Relaxed structures: TiNbCSn

In TiNbCSn, one Sn atom in 8 (next to 6 Nb and 6 Sn) was replaced by Ga or Pb. All runs used one cell of 32 atoms, in which the atoms and the lattice relaxed.

TiNbCSn (P-6m2), relaxed in BEEF-vdW (VASP):
{"group": "P-6m2", "cell": {"a": 3.188, "c": 14.059}, "sites": [["C", "2h", "1/3", "2/3", 0.2568], ["Nb", "2g", 0, 0, 0.1687], ["Sn", "1b", 0, 0, 0.5], ["Sn", "1e", "2/3", "1/3", 0], ["Ti", "2i", "2/3", "1/3", 0.3341]]}

Ga substituting for Sn (next to 6 Nb and 6 Sn) in TiNbCSn (P-6m2), 1 in 8, relaxed in r2SCAN (VASP):
{"group": "P-6m2", "cell": {"a": 6.321, "c": 13.959}, "sites": [["C", "2i", "2/3", "1/3", 0.2551], ["C", "6n", 0.1668, 0.3336, 0.2558], ["Ga", "1c", "1/3", "2/3", 0], ["Nb", "2g", 0, 0, 0.1668], ["Nb", "6n", 0.0025, 0.5012, 0.1655], ["Sn", "1b", 0, 0, 0.5], ["Sn", "3j", 0.3329, 0.1664, 0], ["Sn", "3k", 0.5001, 0.0002, 0.5], ["Ti", "2h", "1/3", "2/3", 0.3343], ["Ti", "6n", 0.3341, 0.167, 0.3341]]}

Ga substituting for Sn (next to 6 Nb and 6 Sn) in TiNbCSn (P-6m2), 1 in 8, relaxed in PBEsol (VASP):
{"group": "P-6m2", "cell": {"a": 6.272, "c": 13.858}, "sites": [["C", "2i", "2/3", "1/3", 0.2549], ["C", "6n", 0.1668, 0.3336, 0.2557], ["Ga", "1c", "1/3", "2/3", 0], ["Nb", "2g", 0, 0, 0.167], ["Nb", "6n", 0.0023, 0.5011, 0.1658], ["Sn", "1b", 0, 0, 0.5], ["Sn", "3j", 0.333, 0.1665, 0], ["Sn", "3k", 0.5001, 0.0001, 0.5], ["Ti", "2h", "1/3", "2/3", 0.3345], ["Ti", "6n", 0.334, 0.167, 0.3342]]}

Ga substituting for Sn (next to 6 Nb and 6 Sn) in TiNbCSn (P-6m2), 1 in 8, relaxed in BEEF-vdW (VASP):
{"group": "P-6m2", "cell": {"a": 6.343, "c": 14.033}, "sites": [["C", "2i", "2/3", "1/3", 0.255], ["C", "6n", 0.1668, 0.3336, 0.2558], ["Ga", "1c", "1/3", "2/3", 0], ["Nb", "2g", 0, 0, 0.1674], ["Nb", "6n", 0.0024, 0.5012, 0.1663], ["Sn", "1b", 0, 0, 0.5], ["Sn", "3j", 0.3331, 0.1665, 0], ["Sn", "3k", 0.5001, 0.0001, 0.5], ["Ti", "2h", "1/3", "2/3", 0.334], ["Ti", "6n", 0.3341, 0.167, 0.3337]]}

Pb substituting for Sn (next to 6 Nb and 6 Sn) in TiNbCSn (P-6m2), 1 in 8, relaxed in r2SCAN (VASP):
{"group": "P-6m2", "cell": {"a": 6.366, "c": 14.015}, "sites": [["C", "2i", "2/3", "1/3", 0.2579], ["C", "6n", 0.1665, 0.333, 0.2576], ["Nb", "2g", 0, 0, 0.1681], ["Nb", "6n", 0.5006, 0.0012, 0.1698], ["Pb", "1c", "1/3", "2/3", 0], ["Sn", "1b", 0, 0, 0.5], ["Sn", "3j", 0.3348, 0.1674, 0], ["Sn", "3k", 0.0002, 0.5001, 0.5], ["Ti", "2h", "1/3", "2/3", 0.335], ["Ti", "6n", 0.3326, 0.1663, 0.335]]}

Pb substituting for Sn (next to 6 Nb and 6 Sn) in TiNbCSn (P-6m2), 1 in 8, relaxed in PBEsol (VASP):
{"group": "P-6m2", "cell": {"a": 6.314, "c": 13.913}, "sites": [["C", "2i", "2/3", "1/3", 0.2578], ["C", "6n", 0.1665, 0.333, 0.2574], ["Nb", "2g", 0, 0, 0.1684], ["Nb", "6n", 0.5006, 0.0012, 0.1699], ["Pb", "1c", "1/3", "2/3", 0], ["Sn", "1b", 0, 0, 0.5], ["Sn", "3j", 0.3346, 0.1673, 0], ["Sn", "3k", 0.0002, 0.5001, 0.5], ["Ti", "2h", "1/3", "2/3", 0.3351], ["Ti", "6n", 0.3327, 0.1664, 0.3352]]}

Pb substituting for Sn (next to 6 Nb and 6 Sn) in TiNbCSn (P-6m2), 1 in 8, relaxed in BEEF-vdW (VASP):
{"group": "P-6m2", "cell": {"a": 6.387, "c": 14.098}, "sites": [["C", "2i", "2/3", "1/3", 0.2581], ["C", "6n", 0.1665, 0.333, 0.2576], ["Nb", "2g", 0, 0, 0.1688], ["Nb", "6n", 0.5008, 0.0015, 0.1706], ["Pb", "1c", "1/3", "2/3", 0], ["Sn", "1b", 0, 0, 0.5], ["Sn", "3j", 0.3347, 0.1674, 0], ["Sn", "3k", 0.0002, 0.5001, 0.5], ["Ti", "2h", "1/3", "2/3", 0.3346], ["Ti", "6n", 0.3326, 0.1663, 0.3347]]}
